Relaxed structures: TiCu3Zn4

In TiCu3Zn4, every Zn atom was replaced by Al, Ga or In. Each began in the structure of TiCu3Zn4, and the atoms and the lattice relaxed within its symmetry.

TiCu3Zn4 (P4/mmm), relaxed in MS-PBEl (VASP):
{"group": "P4/mmm", "cell": {"a": 3.927, "c": 6.876}, "sites": [["Cu", "1b", 0, 0, 0.5], ["Cu", "1c", 0.5, 0.5, 0], ["Cu", "1d", 0.5, 0.5, 0.5], ["Ti", "1a", 0, 0, 0], ["Zn", "4i", 0, 0.5, 0.2664]]}

TiCu3Zn4 (P4/mmm), relaxed in HSE06 (our DFT code):
{"group": "P4/mmm", "cell": {"a": 3.982, "c": 6.931}, "sites": [["Cu", "1b", 0, 0, 0.5], ["Cu", "1c", 0.5, 0.5, 0], ["Cu", "1d", 0.5, 0.5, 0.5], ["Ti", "1a", 0, 0, 0], ["Zn", "4i", 0, 0.5, 0.2631]]}

TiCu3Al4 (P4/mmm), relaxed in PBEsol (our DFT code):
{"group": "P4/mmm", "cell": {"a": 4.061, "c": 6.648}, "sites": [["Al", "4i", 0, 0.5, 0.2639], ["Cu", "1b", 0, 0, 0.5], ["Cu", "1c", 0.5, 0.5, 0], ["Cu", "1d", 0.5, 0.5, 0.5], ["Ti", "1a", 0, 0, 0]]}

TiCu3Al4 (P4/mmm), relaxed in MS-PBEl (VASP):
{"group": "P4/mmm", "cell": {"a": 4.104, "c": 6.626}, "sites": [["Al", "4i", 0, 0.5, 0.266], ["Cu", "1b", 0, 0, 0.5], ["Cu", "1c", 0.5, 0.5, 0], ["Cu", "1d", 0.5, 0.5, 0.5], ["Ti", "1a", 0, 0, 0]]}

TiCu3Al4 (P4/mmm), relaxed in HSE06 (our DFT code):
{"group": "P4/mmm", "cell": {"a": 4.127, "c": 6.595}, "sites": [["Al", "4i", 0, 0.5, 0.2635], ["Cu", "1b", 0, 0, 0.5], ["Cu", "1c", 0.5, 0.5, 0], ["Cu", "1d", 0.5, 0.5, 0.5], ["Ti", "1a", 0, 0, 0]]}

TiCu3Ga4 (P4/mmm), relaxed in PBEsol (our DFT code):
{"group": "P4/mmm", "cell": {"a": 3.884, "c": 7.268}, "sites": [["Cu", "1b", 0, 0, 0.5], ["Cu", "1c", 0.5, 0.5, 0], ["Cu", "1d", 0.5, 0.5, 0.5], ["Ga", "4i", 0, 0.5, 0.2566], ["Ti", "1a", 0, 0, 0]]}

TiCu3Ga4 (P4/mmm), relaxed in MS-PBEl (VASP):
{"group": "P4/mmm", "cell": {"a": 3.909, "c": 7.293}, "sites": [["Cu", "1b", 0, 0, 0.5], ["Cu", "1c", 0.5, 0.5, 0], ["Cu", "1d", 0.5, 0.5, 0.5], ["Ga", "4i", 0, 0.5, 0.2563], ["Ti", "1a", 0, 0, 0]]}

TiCu3Ga4 (P4/mmm), relaxed in HSE06 (our DFT code):
{"group": "P4/mmm", "cell": {"a": 3.913, "c": 7.425}, "sites": [["Cu", "1b", 0, 0, 0.5], ["Cu", "1c", 0.5, 0.5, 0], ["Cu", "1d", 0.5, 0.5, 0.5], ["Ga", "4i", 0, 0.5, 0.2535], ["Ti", "1a", 0, 0, 0]]}

TiCu3In4 (P4/mmm), relaxed in PBEsol (our DFT code):
{"group": "P4/mmm", "cell": {"a": 4.257, "c": 7.525}, "sites": [["Cu", "1b", 0, 0, 0.5], ["Cu", "1c", 0.5, 0.5, 0], ["Cu", "1d", 0.5, 0.5, 0.5], ["In", "4i", 0, 0.5, 0.2592], ["Ti", "1a", 0, 0, 0]]}

TiCu3In4 (P4/mmm), relaxed in MS-PBEl (VASP):
{"group": "P4/mmm", "cell": {"a": 4.273, "c": 7.6}, "sites": [["Cu", "1b", 0, 0, 0.5], ["Cu", "1c", 0.5, 0.5, 0], ["Cu", "1d", 0.5, 0.5, 0.5], ["In", "4i", 0, 0.5, 0.2601], ["Ti", "1a", 0, 0, 0]]}

TiCu3In4 (P4/mmm), relaxed in HSE06 (our DFT code):
{"group": "P4/mmm", "cell": {"a": 4.294, "c": 7.674}, "sites": [["Cu", "1b", 0, 0, 0.5], ["Cu", "1c", 0.5, 0.5, 0], ["Cu", "1d", 0.5, 0.5, 0.5], ["In", "4i", 0, 0.5, 0.2563], ["Ti", "1a", 0, 0, 0]]}

TiCu3Al4 (P4/mmm), held on the lattice of TiCu3Zn4, relaxed in r2SCAN (our DFT code):
{"group": "P4/mmm", "cell": {"a": 3.939, "c": 6.814}, "sites": [["Al", "4i", 0, 0.5, 0.263], ["Cu", "1b", 0, 0, 0.5], ["Cu", "1c", 0.5, 0.5, 0], ["Cu", "1d", 0.5, 0.5, 0.5], ["Ti", "1a", 0, 0, 0]]}

TiCu3Al4 (P4/mmm), held on the lattice of TiCu3Zn4, relaxed in PBEsol (our DFT code):
{"group": "P4/mmm", "cell": {"a": 3.913, "c": 6.805}, "sites": [["Al", "4i", 0, 0.5, 0.2618], ["Cu", "1b", 0, 0, 0.5], ["Cu", "1c", 0.5, 0.5, 0], ["Cu", "1d", 0.5, 0.5, 0.5], ["Ti", "1a", 0, 0, 0]]}

TiCu3Al4 (P4/mmm), held on the lattice of TiCu3Zn4, relaxed in MS-PBEl (VASP):
{"group": "P4/mmm", "cell": {"a": 3.929, "c": 6.872}, "sites": [["Al", "4i", 0, 0.5, 0.2632], ["Cu", "1b", 0, 0, 0.5], ["Cu", "1c", 0.5, 0.5, 0], ["Cu", "1d", 0.5, 0.5, 0.5], ["Ti", "1a", 0, 0, 0]]}

TiCu3Al4 (P4/mmm), held on the lattice of TiCu3Zn4, relaxed in HSE06 (our DFT code):
{"group": "P4/mmm", "cell": {"a": 3.981, "c": 6.934}, "sites": [["Al", "4i", 0, 0.5, 0.2605], ["Cu", "1b", 0, 0, 0.5], ["Cu", "1c", 0.5, 0.5, 0], ["Cu", "1d", 0.5, 0.5, 0.5], ["Ti", "1a", 0, 0, 0]]}
